Relaxed structures: KMgZnBO3Br2

In KMgZnBO3Br2, every K atom was replaced by Na, Rb, Cs or Tl. Each began in the structure of KMgZnBO3Br2, and the atoms and the lattice relaxed within its symmetry.

KMgZnBO3Br2 (R3), relaxed in HSE06 (our DFT code):
{"group": "R3", "cell": {"a": 4.973, "c": 29.143}, "sites": [["B", "3a", 0, 0, 0.4993], ["Br", "3a", 0, 0, 0.2771], ["Br", "3a", 0, 0, 0.7252], ["K", "3a", 0, 0, 0.0008], ["Mg", "3a", 0, 0, 0.1906], ["O", "9b", 0.0581, 0.6682, 0.1663], ["Zn", "3a", 0, 0, 0.808]]}

KMgZnBO3Br2 (R3), relaxed in LDA+U (VASP):
{"group": "R3", "cell": {"a": 4.904, "c": 27.347}, "sites": [["B", "3a", 0, 0, 0.5016], ["Br", "3a", 0, 0, 0.2778], ["Br", "3a", 0, 0, 0.7185], ["K", "3a", 0, 0, 0.9979], ["Mg", "3a", 0, 0, 0.8091], ["O", "9b", 0.0564, 0.6719, 0.1677], ["Zn", "3a", 0, 0, 0.1922]]}

KMgZnBO3Br2 (R3), relaxed in mBEEF (VASP):
{"group": "R3", "cell": {"a": 4.984, "c": 28.996}, "sites": [["B", "3a", 0, 0, 0.4993], ["Br", "3a", 0, 0, 0.2767], ["Br", "3a", 0, 0, 0.7251], ["K", "3a", 0, 0, 0.0005], ["Mg", "3a", 0, 0, 0.1904], ["O", "9b", 0.0599, 0.6707, 0.1664], ["Zn", "3a", 0, 0, 0.8086]]}

KMgZnBO3Br2 (R3), relaxed in PBE0 (our DFT code):
{"group": "R3", "cell": {"a": 4.972, "c": 29.13}, "sites": [["B", "3a", 0, 0, 0.4993], ["Br", "3a", 0, 0, 0.2771], ["Br", "3a", 0, 0, 0.7252], ["K", "3a", 0, 0, 0.0008], ["Mg", "3a", 0, 0, 0.1906], ["O", "9b", 0.0579, 0.668, 0.1663], ["Zn", "3a", 0, 0, 0.808]]}

KMgZnBO3Br2 (R3), relaxed in vdW-DF-cx (SIESTA):
{"group": "R3", "cell": {"a": 5.013, "c": 28.527}, "sites": [["B", "3a", 0, 0, 0.5012], ["Br", "3a", 0, 0, 0.2777], ["Br", "3a", 0, 0, 0.7196], ["K", "3a", 0, 0, 0.9984], ["Mg", "3a", 0, 0, 0.8083], ["O", "9b", 0.0005, 0.7226, 0.5006], ["Zn", "3a", 0, 0, 0.193]]}

NaMgZnBO3Br2 (R3), relaxed in PBEsol (our DFT code):
{"group": "R3", "cell": {"a": 4.929, "c": 26.989}, "sites": [["B", "3a", 0, 0, 0.4988], ["Br", "3a", 0, 0, 0.2866], ["Br", "3a", 0, 0, 0.7165], ["Mg", "3a", 0, 0, 0.1935], ["Na", "3a", 0, 0, 0.0017], ["O", "9b", 0.0002, 0.721, 0.4994], ["Zn", "3a", 0, 0, 0.8047]]}

NaMgZnBO3Br2 (R3), relaxed in r2SCAN (our DFT code):
{"group": "R3", "cell": {"a": 4.913, "c": 27.376}, "sites": [["B", "3a", 0, 0, 0.501], ["Br", "3a", 0, 0, 0.2824], ["Br", "3a", 0, 0, 0.7148], ["Mg", "3a", 0, 0, 0.8066], ["Na", "3a", 0, 0, 0.9985], ["O", "9b", 0.0011, 0.7215, 0.5005], ["Zn", "3a", 0, 0, 0.1951]]}

NaMgZnBO3Br2 (R3), relaxed in LDA+U (VASP):
{"group": "R3", "cell": {"a": 4.854, "c": 26.108}, "sites": [["B", "3a", 0, 0, 0.5017], ["Br", "3a", 0, 0, 0.2845], ["Br", "3a", 0, 0, 0.7116], ["Mg", "3a", 0, 0, 0.8064], ["Na", "3a", 0, 0, 0.9973], ["O", "9b", 0.0541, 0.6716, 0.1678], ["Zn", "3a", 0, 0, 0.195]]}

NaMgZnBO3Br2 (R3), relaxed in mBEEF (VASP):
{"group": "R3", "cell": {"a": 4.917, "c": 27.408}, "sites": [["B", "3a", 0, 0, 0.5004], ["Br", "3a", 0, 0, 0.283], ["Br", "3a", 0, 0, 0.7151], ["Mg", "3a", 0, 0, 0.8064], ["Na", "3a", 0, 0, 0.9998], ["O", "9b", 0.0026, 0.7229, 0.5], ["Zn", "3a", 0, 0, 0.1953]]}

NaMgZnBO3Br2 (R3), relaxed in PBE0 (our DFT code):
{"group": "R3", "cell": {"a": 4.921, "c": 27.577}, "sites": [["B", "3a", 0, 0, 0.4992], ["Br", "3a", 0, 0, 0.2846], ["Br", "3a", 0, 0, 0.7179], ["Mg", "3a", 0, 0, 0.1932], ["Na", "3a", 0, 0, 0.001], ["O", "9b", 0.0557, 0.6677, 0.1664], ["Zn", "3a", 0, 0, 0.8051]]}

NaMgZnBO3Br2 (R3), relaxed in vdW-DF-cx (SIESTA):
{"group": "R3", "cell": {"a": 4.957, "c": 27.3}, "sites": [["B", "3a", 0, 0, 0.5014], ["Br", "3a", 0, 0, 0.2843], ["Br", "3a", 0, 0, 0.7129], ["Mg", "3a", 0, 0, 0.8057], ["Na", "3a", 0, 0, 0.998], ["O", "9b", 0.0006, 0.7203, 0.5007], ["Zn", "3a", 0, 0, 0.1958]]}

RbMgZnBO3Br2 (R3), relaxed in PBEsol (our DFT code):
{"group": "R3", "cell": {"a": 4.996, "c": 29.399}, "sites": [["B", "3a", 0, 0, 0.499], ["Br", "3a", 0, 0, 0.2751], ["Br", "3a", 0, 0, 0.7278], ["Mg", "3a", 0, 0, 0.1896], ["O", "9b", 0.0571, 0.6667, 0.1661], ["Rb", "3a", 0, 0, 0.0012], ["Zn", "3a", 0, 0, 0.809]]}

RbMgZnBO3Br2 (R3), relaxed in r2SCAN (our DFT code):
{"group": "R3", "cell": {"a": 4.986, "c": 29.892}, "sites": [["B", "3a", 0, 0, 0.4991], ["Br", "3a", 0, 0, 0.2735], ["Br", "3a", 0, 0, 0.7291], ["Mg", "3a", 0, 0, 0.1894], ["O", "9b", 0.058, 0.6681, 0.1662], ["Rb", "3a", 0, 0, 0.0011], ["Zn", "3a", 0, 0, 0.8094]]}

RbMgZnBO3Br2 (R3), relaxed in LDA+U (VASP):
{"group": "R3", "cell": {"a": 4.921, "c": 28.449}, "sites": [["B", "3a", 0, 0, 0.5014], ["Br", "3a", 0, 0, 0.273], ["Br", "3a", 0, 0, 0.7234], ["Mg", "3a", 0, 0, 0.8105], ["O", "9b", 0.0572, 0.6721, 0.1676], ["Rb", "3a", 0, 0, 0.9982], ["Zn", "3a", 0, 0, 0.1907]]}

RbMgZnBO3Br2 (R3), relaxed in mBEEF (VASP):
{"group": "R3", "cell": {"a": 5.0, "c": 30.14}, "sites": [["B", "3a", 0, 0, 0.4994], ["Br", "3a", 0, 0, 0.2724], ["Br", "3a", 0, 0, 0.7294], ["Mg", "3a", 0, 0, 0.1892], ["O", "9b", 0.0602, 0.6703, 0.1665], ["Rb", "3a", 0, 0, 0.0005], ["Zn", "3a", 0, 0, 0.8097]]}

RbMgZnBO3Br2 (R3), relaxed in PBE0 (our DFT code):
{"group": "R3", "cell": {"a": 4.99, "c": 30.157}, "sites": [["B", "3a", 0, 0, 0.5007], ["Br", "3a", 0, 0, 0.2707], ["Br", "3a", 0, 0, 0.727], ["Mg", "3a", 0, 0, 0.8107], ["O", "9b", 0.0014, 0.7254, 0.5003], ["Rb", "3a", 0, 0, 0.9992], ["Zn", "3a", 0, 0, 0.1906]]}

RbMgZnBO3Br2 (R3), relaxed in vdW-DF-cx (SIESTA):
{"group": "R3", "cell": {"a": 5.029, "c": 29.555}, "sites": [["B", "3a", 0, 0, 0.4988], ["Br", "3a", 0, 0, 0.2761], ["Br", "3a", 0, 0, 0.7266], ["Mg", "3a", 0, 0, 0.1904], ["O", "9b", 0.0567, 0.6673, 0.1661], ["Rb", "3a", 0, 0, 0.0014], ["Zn", "3a", 0, 0, 0.8085]]}

CsMgZnBO3Br2 (R3), relaxed in PBEsol (our DFT code):
{"group": "R3", "cell": {"a": 5.012, "c": 30.785}, "sites": [["B", "3a", 0, 0, 0.501], ["Br", "3a", 0, 0, 0.267], ["Br", "3a", 0, 0, 0.7302], ["Cs", "3a", 0, 0, 0.9989], ["Mg", "3a", 0, 0, 0.8119], ["O", "9b", 0, 0.7245, 0.5005], ["Zn", "3a", 0, 0, 0.1894]]}

CsMgZnBO3Br2 (R3), relaxed in r2SCAN (our DFT code):
{"group": "R3", "cell": {"a": 5.002, "c": 31.437}, "sites": [["B", "3a", 0, 0, 0.5009], ["Br", "3a", 0, 0, 0.2654], ["Br", "3a", 0, 0, 0.7321], ["Cs", "3a", 0, 0, 0.999], ["Mg", "3a", 0, 0, 0.8121], ["O", "9b", 0.0015, 0.7254, 0.5005], ["Zn", "3a", 0, 0, 0.1889]]}

CsMgZnBO3Br2 (R3), relaxed in LDA+U (VASP):
{"group": "R3", "cell": {"a": 4.936, "c": 30.005}, "sites": [["B", "3a", 0, 0, 0.5013], ["Br", "3a", 0, 0, 0.2671], ["Br", "3a", 0, 0, 0.7295], ["Cs", "3a", 0, 0, 0.9984], ["Mg", "3a", 0, 0, 0.8121], ["O", "9b", 0.0579, 0.6722, 0.1675], ["Zn", "3a", 0, 0, 0.1889]]}

CsMgZnBO3Br2 (R3), relaxed in mBEEF (VASP):
{"group": "R3", "cell": {"a": 5.017, "c": 31.711}, "sites": [["B", "3a", 0, 0, 0.4995], ["Br", "3a", 0, 0, 0.2669], ["Br", "3a", 0, 0, 0.7348], ["Cs", "3a", 0, 0, 0.0005], ["Mg", "3a", 0, 0, 0.1878], ["O", "9b", 0.0608, 0.6702, 0.1665], ["Zn", "3a", 0, 0, 0.8112]]}

CsMgZnBO3Br2 (R3), relaxed in PBE0 (our DFT code):
{"group": "R3", "cell": {"a": 5.007, "c": 31.548}, "sites": [["B", "3a", 0, 0, 0.4993], ["Br", "3a", 0, 0, 0.2679], ["Br", "3a", 0, 0, 0.7343], ["Cs", "3a", 0, 0, 0.0007], ["Mg", "3a", 0, 0, 0.1879], ["O", "9b", 0.0594, 0.6681, 0.1663], ["Zn", "3a", 0, 0, 0.8109]]}

CsMgZnBO3Br2 (R3), relaxed in vdW-DF-cx (SIESTA):
{"group": "R3", "cell": {"a": 5.041, "c": 30.972}, "sites": [["B", "3a", 0, 0, 0.4988], ["Br", "3a", 0, 0, 0.2708], ["Br", "3a", 0, 0, 0.7317], ["Cs", "3a", 0, 0, 0.0013], ["Mg", "3a", 0, 0, 0.189], ["O", "9b", 0.0572, 0.6673, 0.1661], ["Zn", "3a", 0, 0, 0.8101]]}

TlMgZnBO3Br2 (R3), relaxed in PBEsol (our DFT code):
{"group": "R3", "cell": {"a": 4.977, "c": 28.645}, "sites": [["B", "3a", 0, 0, 0.4989], ["Br", "3a", 0, 0, 0.2785], ["Br", "3a", 0, 0, 0.7245], ["Mg", "3a", 0, 0, 0.1906], ["O", "9b", 0.0001, 0.7231, 0.4994], ["Tl", "3a", 0, 0, 0.0013], ["Zn", "3a", 0, 0, 0.8079]]}

TlMgZnBO3Br2 (R3), relaxed in r2SCAN (our DFT code):
{"group": "R3", "cell": {"a": 4.97, "c": 29.291}, "sites": [["B", "3a", 0, 0, 0.499], ["Br", "3a", 0, 0, 0.2761], ["Br", "3a", 0, 0, 0.7265], ["Mg", "3a", 0, 0, 0.1902], ["O", "9b", 0.0573, 0.6679, 0.1662], ["Tl", "3a", 0, 0, 0.0011], ["Zn", "3a", 0, 0, 0.8085]]}

TlMgZnBO3Br2 (R3), relaxed in LDA+U (VASP):
{"group": "R3", "cell": {"a": 4.906, "c": 27.745}, "sites": [["B", "3a", 0, 0, 0.4985], ["Br", "3a", 0, 0, 0.2799], ["Br", "3a", 0, 0, 0.7239], ["Mg", "3a", 0, 0, 0.1904], ["O", "9b", 0.0054, 0.7232, 0.499], ["Tl", "3a", 0, 0, 0.0019], ["Zn", "3a", 0, 0, 0.8084]]}

TlMgZnBO3Br2 (R3), relaxed in mBEEF (VASP):
{"group": "R3", "cell": {"a": 4.989, "c": 29.594}, "sites": [["B", "3a", 0, 0, 0.5005], ["Br", "3a", 0, 0, 0.2728], ["Br", "3a", 0, 0, 0.7254], ["Mg", "3a", 0, 0, 0.8102], ["O", "9b", 0.0031, 0.7262, 0.5001], ["Tl", "3a", 0, 0, 0.9996], ["Zn", "3a", 0, 0, 0.1912]]}

TlMgZnBO3Br2 (R3), relaxed in PBE0 (our DFT code):
{"group": "R3", "cell": {"a": 4.976, "c": 29.665}, "sites": [["B", "3a", 0, 0, 0.4993], ["Br", "3a", 0, 0, 0.2752], ["Br", "3a", 0, 0, 0.7272], ["Mg", "3a", 0, 0, 0.1899], ["O", "9b", 0.0581, 0.6678, 0.1664], ["Tl", "3a", 0, 0, 0.0007], ["Zn", "3a", 0, 0, 0.8086]]}

TlMgZnBO3Br2 (R3), relaxed in vdW-DF-cx (SIESTA):
{"group": "R3", "cell": {"a": 5.013, "c": 28.975}, "sites": [["B", "3a", 0, 0, 0.5012], ["Br", "3a", 0, 0, 0.2761], ["Br", "3a", 0, 0, 0.7211], ["Mg", "3a", 0, 0, 0.8087], ["O", "9b", 0.0005, 0.7227, 0.5006], ["Tl", "3a", 0, 0, 0.9986], ["Zn", "3a", 0, 0, 0.1924]]}

RbMgZnBO3Br2 (R3), held on the lattice of KMgZnBO3Br2, relaxed in HSE06 (our DFT code):
{"group": "R3", "cell": {"a": 4.973, "c": 29.145}, "sites": [["B", "3a", 0, 0, 0.5007], ["Br", "3a", 0, 0, 0.2732], ["Br", "3a", 0, 0, 0.7247], ["Mg", "3a", 0, 0, 0.8102], ["O", "9b", 0.0017, 0.7252, 0.5003], ["Rb", "3a", 0, 0, 0.9992], ["Zn", "3a", 0, 0, 0.1911]]}

RbMgZnBO3Br2 (R3), held on the lattice of KMgZnBO3Br2, relaxed in PBEsol (our DFT code):
{"group": "R3", "cell": {"a": 4.978, "c": 28.377}, "sites": [["B", "3a", 0, 0, 0.501], ["Br", "3a", 0, 0, 0.2749], ["Br", "3a", 0, 0, 0.7223], ["Mg", "3a", 0, 0, 0.8098], ["O", "9b", 0.0002, 0.7235, 0.5005], ["Rb", "3a", 0, 0, 0.9987], ["Zn", "3a", 0, 0, 0.1915]]}

RbMgZnBO3Br2 (R3), held on the lattice of KMgZnBO3Br2, relaxed in r2SCAN (our DFT code):
{"group": "R3", "cell": {"a": 4.966, "c": 28.81}, "sites": [["B", "3a", 0, 0, 0.4991], ["Br", "3a", 0, 0, 0.2761], ["Br", "3a", 0, 0, 0.7263], ["Mg", "3a", 0, 0, 0.19], ["O", "9b", 0.0577, 0.6683, 0.1662], ["Rb", "3a", 0, 0, 0.0011], ["Zn", "3a", 0, 0, 0.8088]]}

RbMgZnBO3Br2 (R3), held on the lattice of KMgZnBO3Br2, relaxed in LDA+U (VASP):
{"group": "R3", "cell": {"a": 4.904, "c": 27.347}, "sites": [["B", "3a", 0, 0, 0.5014], ["Br", "3a", 0, 0, 0.276], ["Br", "3a", 0, 0, 0.7205], ["Mg", "3a", 0, 0, 0.81], ["O", "9b", 0.0569, 0.672, 0.1676], ["Rb", "3a", 0, 0, 0.9982], ["Zn", "3a", 0, 0, 0.1912]]}

RbMgZnBO3Br2 (R3), held on the lattice of KMgZnBO3Br2, relaxed in mBEEF (VASP):
{"group": "R3", "cell": {"a": 4.983, "c": 29.002}, "sites": [["B", "3a", 0, 0, 0.5005], ["Br", "3a", 0, 0, 0.2735], ["Br", "3a", 0, 0, 0.7249], ["Mg", "3a", 0, 0, 0.8102], ["O", "9b", 0.0031, 0.7262, 0.5001], ["Rb", "3a", 0, 0, 0.9994], ["Zn", "3a", 0, 0, 0.1913]]}

RbMgZnBO3Br2 (R3), held on the lattice of KMgZnBO3Br2, relaxed in PBE0 (our DFT code):
{"group": "R3", "cell": {"a": 4.972, "c": 29.129}, "sites": [["B", "3a", 0, 0, 0.4993], ["Br", "3a", 0, 0, 0.2754], ["Br", "3a", 0, 0, 0.7267], ["Mg", "3a", 0, 0, 0.1898], ["O", "9b", 0.0584, 0.6682, 0.1664], ["Rb", "3a", 0, 0, 0.0008], ["Zn", "3a", 0, 0, 0.8088]]}

RbMgZnBO3Br2 (R3), held on the lattice of KMgZnBO3Br2, relaxed in vdW-DF-cx (SIESTA):
{"group": "R3", "cell": {"a": 5.013, "c": 28.528}, "sites": [["B", "3a", 0, 0, 0.4988], ["Br", "3a", 0, 0, 0.2787], ["Br", "3a", 0, 0, 0.7239], ["Mg", "3a", 0, 0, 0.191], ["O", "9b", 0.0565, 0.6675, 0.1661], ["Rb", "3a", 0, 0, 0.0014], ["Zn", "3a", 0, 0, 0.8079]]}
